Relaxed structures: CsPbCl3

Biaxial strain was applied to CsPbCl3 in the (001) plane. Positive strain is tensile. The atoms and the rest of the lattice relaxed, so that the only stress is the imposed one.

CsPbCl3 (Pm-3m), -1% biaxial strain in the (001) plane, relaxed in PBEsol (GPAW):
{"group": "P4/mmm", "cell": {"a": 5.548, "c": 5.62}, "sites": [["Cl", "1c", 0.5, 0.5, 0], ["Cl", "2e", 0, 0.5, 0.5], ["Cs", "1a", 0, 0, 0], ["Pb", "1d", 0.5, 0.5, 0.5]]}

CsPbCl3 (Pm-3m), -1% biaxial strain in the (001) plane, relaxed in SCAN (VASP):
{"group": "P4/mmm", "cell": {"a": 5.589, "c": 5.661}, "sites": [["Cl", "1c", 0.5, 0.5, 0], ["Cl", "2e", 0, 0.5, 0.5], ["Cs", "1a", 0, 0, 0], ["Pb", "1d", 0.5, 0.5, 0.5]]}

CsPbCl3 (Pm-3m), -2% biaxial strain in the (001) plane, relaxed in PBEsol (GPAW):
{"group": "P4/mmm", "cell": {"a": 5.492, "c": 5.636}, "sites": [["Cl", "1c", 0.5, 0.5, 0], ["Cl", "2e", 0, 0.5, 0.5], ["Cs", "1a", 0, 0, 0], ["Pb", "1d", 0.5, 0.5, 0.5]]}

CsPbCl3 (Pm-3m), -2% biaxial strain in the (001) plane, relaxed in SCAN (VASP):
{"group": "P4/mmm", "cell": {"a": 5.533, "c": 5.676}, "sites": [["Cl", "1c", 0.5, 0.5, 0], ["Cl", "2e", 0, 0.5, 0.5], ["Cs", "1a", 0, 0, 0], ["Pb", "1d", 0.5, 0.5, 0.5]]}

CsPbCl3 (Pm-3m), -3% biaxial strain in the (001) plane, relaxed in PBEsol (GPAW):
{"group": "P4/mmm", "cell": {"a": 5.436, "c": 5.653}, "sites": [["Cl", "1c", 0.5, 0.5, 0], ["Cl", "2e", 0, 0.5, 0.5], ["Cs", "1a", 0, 0, 0], ["Pb", "1d", 0.5, 0.5, 0.5]]}

CsPbCl3 (Pm-3m), -3% biaxial strain in the (001) plane, relaxed in SCAN (VASP):
{"group": "P4/mmm", "cell": {"a": 5.477, "c": 5.694}, "sites": [["Cl", "1c", 0.5, 0.5, 0], ["Cl", "2e", 0, 0.5, 0.5], ["Cs", "1a", 0, 0, 0], ["Pb", "1d", 0.5, 0.5, 0.5]]}

CsPbCl3 (Pm-3m), -3% biaxial strain in the (001) plane, other dimensions held, relaxed in PBEsol (GPAW):
{"group": "P4/mmm", "cell": {"a": 5.436, "c": 5.604}, "sites": [["Cl", "1c", 0.5, 0.5, 0], ["Cl", "2e", 0, 0.5, 0.5], ["Cs", "1a", 0, 0, 0], ["Pb", "1d", 0.5, 0.5, 0.5]]}

CsPbCl3 (Pm-3m), -3% biaxial strain in the (001) plane, other dimensions held, relaxed in SCAN (VASP):
{"group": "P4/mmm", "cell": {"a": 5.477, "c": 5.646}, "sites": [["Cl", "1c", 0.5, 0.5, 0], ["Cl", "2e", 0, 0.5, 0.5], ["Cs", "1a", 0, 0, 0], ["Pb", "1d", 0.5, 0.5, 0.5]]}
